Relaxed structures: SnReS4

Hydrostatic pressure was applied to SnReS4. The atoms and the lattice relaxed at each pressure.

SnReS4 (P2/m), at 2 GPa, relaxed in r2SCAN+rVV10 (VASP):
{"group": "P2/m", "cell": {"a": 5.36, "b": 3.361, "c": 6.452, "beta": 92.92}, "sites": [["Re", "1a", 0, 0, 0], ["S", "2m", 0.2658, 0, 0.3025], ["S", "2n", 0.2567, 0.5, 0.8496], ["Sn", "1f", 0, 0.5, 0.5]]}

SnReS4 (P2/m), at 2 GPa, relaxed in rev-vdW-DF2 (VASP):
{"group": "P2/m", "cell": {"a": 5.264, "b": 3.355, "c": 6.54, "beta": 93.5}, "sites": [["Re", "1a", 0, 0, 0], ["S", "2m", 0.2747, 0, 0.2984], ["S", "2n", 0.2625, 0.5, 0.8518], ["Sn", "1f", 0, 0.5, 0.5]]}

SnReS4 (P2/m), at 4 GPa, relaxed in r2SCAN+rVV10 (VASP):
{"group": "P2/m", "cell": {"a": 5.241, "b": 3.339, "c": 6.426, "beta": 93.08}, "sites": [["Re", "1a", 0, 0, 0], ["S", "2m", 0.2724, 0, 0.3032], ["S", "2n", 0.2621, 0.5, 0.8494], ["Sn", "1f", 0, 0.5, 0.5]]}

SnReS4 (P2/m), at 4 GPa, relaxed in rev-vdW-DF2 (VASP):
{"group": "P2/m", "cell": {"a": 5.158, "b": 3.329, "c": 6.513, "beta": 93.71}, "sites": [["Re", "1a", 0, 0, 0], ["S", "2m", 0.281, 0, 0.2992], ["S", "2n", 0.2674, 0.5, 0.8514], ["Sn", "1f", 0, 0.5, 0.5]]}

SnReS4 (P2/m), at 6 GPa, relaxed in r2SCAN+rVV10 (VASP):
{"group": "P2/m", "cell": {"a": 5.149, "b": 3.319, "c": 6.404, "beta": 93.21}, "sites": [["Re", "1a", 0, 0, 0], ["S", "2m", 0.2777, 0, 0.3037], ["S", "2n", 0.2664, 0.5, 0.8491], ["Sn", "1f", 0, 0.5, 0.5]]}

SnReS4 (P2/m), at 6 GPa, relaxed in rev-vdW-DF2 (VASP):
{"group": "P2/m", "cell": {"a": 5.081, "b": 3.306, "c": 6.488, "beta": 93.89}, "sites": [["Re", "1a", 0, 0, 0], ["S", "2m", 0.2859, 0, 0.2999], ["S", "2n", 0.2712, 0.5, 0.851], ["Sn", "1f", 0, 0.5, 0.5]]}
